Computed properties of PbHgZn2Te4 (Cm)

This crystal was derived from CdHgZn2Te4 (Cm; itself made from ZnTe by substitution) by replacing Cd by Pb.

The geometry is from PBE (VASP, 450 eV cutoff) under symmetry constraints. Values from the machine-learned potential PET-OMat-S follow a separate relaxation.

Computing times, on virtual CPUs of a shared server
Method | k-points | One run
PBE (VASP) | 8×5×8 | 3.7 min on 4 CPUs
PET-OMat-S | n/a | under 1 s on 1 CPU
One run is the wall time to compute the 8-atom cell from scratch, at fixed geometry with those k-points, plus any analysis of its bands, orbitals and charges, which differs between methods.

An atom moved by 1.1 Å as the cell relaxed, so its bonds may not be those that it was built with. The cell's proportions changed by 32% as it relaxed. Spin-orbit coupling is left out of the properties listed below, though the crystal holds Hg, Pb and Te. In PBE, the valence edge lies off the points of symmetry and was only roughly located, which at times puts the hole mass 10% or more off.

The crystal is monoclinic (Cm). Its primitive cell in POSCAR format:
PbHgZn2Te4
1.0
-4.4563 0 0
0 7.6064 1.0129
2.2281 -4.8079 -8.6707
Zn Pb Te Hg
2 1 4 1
Direct
0.72 0.0223 0.4399
0.0008 0.6902 0.0016
0.5166 0.3107 0.0332
0.6965 0.3299 0.3931
0.8944 0.2461 0.7887
0.1531 0.7727 0.3063
0.4704 0.8379 0.9408
0.2982 0.5401 0.5964

Zn has 4 Te at 2.66 to 2.80 Å; Hg has 3 Te at 2.75 to 2.78 Å.

Band gap (eV): PBE gives 0.95
Formation energy (eV/atom): PBE gives −0.295, PET-OMat-S gives −0.304
Volume per atom (Å³): PBE gives 34.03, PET-OMat-S gives 34.17
Bulk modulus (GPa): PET-OMat-S gives 23
Harmonic-mean electron mass (m_e): PBE gives 0.406
Harmonic-mean hole mass (m_e): PBE gives 0.26

In PBE the gap is indirect; the valence edge is mainly Te p.

At 0 K, PET-OMat-S finds no imaginary vibration in a supercell of 64 atoms.